Crystal record: HfZr3Al2 (P-3m1)

This crystal was built from Zr2Al (P63/mmc) by replacing 25% of the Zr by Hf in an ordered pattern.

Method
The DFT code relaxed the cell in r2SCAN, with the DFT code's soft PAW datasets, plane waves to 500 eV, Gaussian smearing of 0.1 eV. A copy was also relaxed with the hybrid HSE06 and PBEsol.

Computing times, on virtual CPUs of a shared AMD EPYC server
Method | k-points | One run
r2SCAN | 8×8×6 | 38 s on 1 CPU
PBEsol | 8×8×6 | 18 s on 1 CPU
HSE06 | 7×7×5 | 43 s on 4 CPUs
One run is the wall time to compute the 6-atom cell from scratch, at fixed geometry with those k-points, plus any analysis of its bands, orbitals and charges, which differs between methods.

HSE06 tends to make a metal's bands too wide and its moments too large, so a GGA is often nearer to measurement. The density of states is a broadened average over interpolated bands, and can be 20% or more from the value at the Fermi level itself.

Structure
The crystal is trigonal (P-3m1). Its primitive cell in POSCAR format:
HfZr3Al2
1.0
4.8793 0 0
-2.4396 4.2256 0
0 0 5.9238
Al Hf Zr
2 1 3
Direct
0.3333 0.6667 0.7514
0.6667 0.3333 0.2486
0 0 0
0 0 0.5
0.3333 0.6667 0.2484
0.6667 0.3333 0.7516

Properties
Formation energy (eV/atom): r2SCAN gives −0.380, HSE06 gives −0.375, PBEsol gives −0.349
Volume per atom (Å³): r2SCAN gives 20.36, HSE06 gives 20.36, PBEsol gives 19.80
Bulk modulus (GPa): r2SCAN gives 110, HSE06 gives 111, PBEsol gives 112
Density of states within 0.4 eV of E_F (states/eV per atom): r2SCAN gives 0.86, HSE06 gives 0.69, PBEsol gives 0.94
Shear modulus (GPa): r2SCAN gives 61, HSE06 gives 62, PBEsol gives 59
Debye temperature from elasticity (K): r2SCAN gives 360, HSE06 gives 364, PBEsol gives 354

It has no band gap in r2SCAN, and the states at the Fermi level are mainly Zr d and Hf d. It has none in HSE06 either.

Stability
At 0 K, PBEsol finds no imaginary vibration at the zone centre.